Relaxed structures: MnCo3

Biaxial strain was applied to MnCo3 in the (0001) plane. Positive strain is tensile. The atoms and the rest of the lattice relaxed, so that the only stress is the imposed one.

MnCo3 (P63/mmc), spin-polarized, relaxed in PBEsol (Quantum ESPRESSO):
{"group": "P6_3/mmc", "cell": {"a": 4.864, "c": 3.896}, "sites": [["Co", "6h", 0.1674, 0.3348, 0.75], ["Mn", "2c", "1/3", "2/3", 0.25]]}

MnCo3 (P63/mmc), -2% biaxial strain in the (0001) plane, spin-polarized, relaxed in PBEsol (Quantum ESPRESSO):
{"group": "P6_3/mmc", "cell": {"a": 4.767, "c": 3.941}, "sites": [["Co", "6h", 0.1674, 0.3347, 0.75], ["Mn", "2c", "1/3", "2/3", 0.25]]}

MnCo3 (P63/mmc), -2% biaxial strain in the (0001) plane, spin-polarized, relaxed in r2SCAN (VASP) (doubtful):
{"group": "P6_3/mmc", "cell": {"a": 4.89, "c": 4.336}, "sites": [["Co", "6h", 0.1663, 0.3326, 0.75], ["Mn", "2c", "1/3", "2/3", 0.25]]}

MnCo3 (P63/mmc), -1% biaxial strain in the (0001) plane, spin-polarized, relaxed in PBEsol (Quantum ESPRESSO):
{"group": "P6_3/mmc", "cell": {"a": 4.815, "c": 3.919}, "sites": [["Co", "6h", 0.1673, 0.3347, 0.75], ["Mn", "2c", "1/3", "2/3", 0.25]]}

MnCo3 (P63/mmc), -1% biaxial strain in the (0001) plane, spin-polarized, relaxed in r2SCAN (VASP) (doubtful):
{"group": "P6_3/mmc", "cell": {"a": 4.94, "c": 4.318}, "sites": [["Co", "6h", 0.1661, 0.3322, 0.75], ["Mn", "2c", "1/3", "2/3", 0.25]]}

MnCo3 (P63/mmc), +1% biaxial strain in the (0001) plane, spin-polarized, relaxed in PBEsol (Quantum ESPRESSO):
{"group": "P6_3/mmc", "cell": {"a": 4.913, "c": 3.874}, "sites": [["Co", "6h", 0.1675, 0.3349, 0.75], ["Mn", "2c", "1/3", "2/3", 0.25]]}

MnCo3 (P63/mmc), +1% biaxial strain in the (0001) plane, spin-polarized, relaxed in r2SCAN (VASP) (doubtful):
{"group": "P6_3/mmc", "cell": {"a": 5.04, "c": 4.279}, "sites": [["Co", "6h", 0.1657, 0.3313, 0.75], ["Mn", "2c", "1/3", "2/3", 0.25]]}

MnCo3 (P63/mmc), +2% biaxial strain in the (0001) plane, spin-polarized, relaxed in PBEsol (Quantum ESPRESSO):
{"group": "P6_3/mmc", "cell": {"a": 4.961, "c": 3.851}, "sites": [["Co", "6h", 0.1676, 0.3353, 0.75], ["Mn", "2c", "1/3", "2/3", 0.25]]}

MnCo3 (P63/mmc), +2% biaxial strain in the (0001) plane, spin-polarized, relaxed in r2SCAN (VASP) (doubtful):
{"group": "P6_3/mmc", "cell": {"a": 5.09, "c": 4.257}, "sites": [["Co", "6h", 0.1653, 0.3306, 0.75], ["Mn", "2c", "1/3", "2/3", 0.25]]}

MnCo3 (P63/mmc), +2% biaxial strain in the (0001) plane, other dimensions held, spin-polarized, relaxed in PBEsol (Quantum ESPRESSO):
{"group": "P6_3/mmc", "cell": {"a": 4.961, "c": 3.896}, "sites": [["Co", "6h", 0.1675, 0.335, 0.75], ["Mn", "2c", "1/3", "2/3", 0.25]]}

MnCo3 (P63/mmc), +2% biaxial strain in the (0001) plane, other dimensions held, spin-polarized, relaxed in r2SCAN (VASP) (doubtful):
{"group": "P6_3/mmc", "cell": {"a": 5.09, "c": 4.299}, "sites": [["Co", "6h", 0.1655, 0.331, 0.75], ["Mn", "2c", "1/3", "2/3", 0.25]]}
